Relaxed structures: HgCdSTe

Films of HgCdSTe with (11-20) faces were cut to different thicknesses. Each has the bulk's composition, and bare surfaces. Indices refer to the conventional cell of the ordered crystal (P3m1). The in-plane lattice was held at the bulk's, and all atoms relaxed.

The (11-20) surface of HgCdSTe (P3m1), 4.4 Å film, relaxed in PBEsol (GPAW):
8
Lattice="7.1674 0 0 0 7.5429 0 0 0 15.1821" pbc="T T F"
Te 4.605 1.159 6.043
S 1.029 6.387 6.576
Cd 7.092 0.96 7.193
Hg 3.401 6.58 7.348
Hg 3.401 2.809 7.834
Cd 7.092 4.731 7.989
S 1.029 2.615 8.606
Te 4.605 4.931 9.139

The (11-20) surface of HgCdSTe (P3m1), 6.5 Å film, relaxed in PBEsol (GPAW):
12
Lattice="7.1674 0 0 0 7.5429 0 0 0 17.3643" pbc="T T F"
Te 4.547 1.499 6.16
S 0.924 6.192 6.563
Hg 3.31 6.737 6.898
Cd 7.055 0.827 7.035
Hg 3.642 2.348 8.682
S 0.977 2.429 8.682
Cd 0.313 4.95 8.682
Te 4.609 5.021 8.682
Cd 7.055 0.827 10.329
Hg 3.31 6.737 10.466
S 0.924 6.192 10.802
Te 4.547 1.499 11.204

The (11-20) surface of HgCdSTe (P3m1), 8.7 Å film, relaxed in PBEsol (GPAW):
16
Lattice="7.1674 0 0 0 7.5429 0 0 0 19.5464" pbc="T T F"
Te 4.558 1.395 5.999
S 0.914 6.27 6.676
Hg 3.316 6.749 7.042
Cd 6.98 0.875 7.169
Hg 3.538 2.42 8.371
S 0.954 2.485 8.714
Cd 0.258 4.97 8.699
Te 4.568 5.006 8.793
Cd 0.258 1.198 10.848
Te 4.568 1.235 10.754
S 0.954 6.256 10.832
Hg 3.538 6.192 11.175
Cd 6.98 4.647 12.377
Hg 3.316 2.978 12.505
S 0.914 2.499 12.871
Te 4.558 5.167 13.548
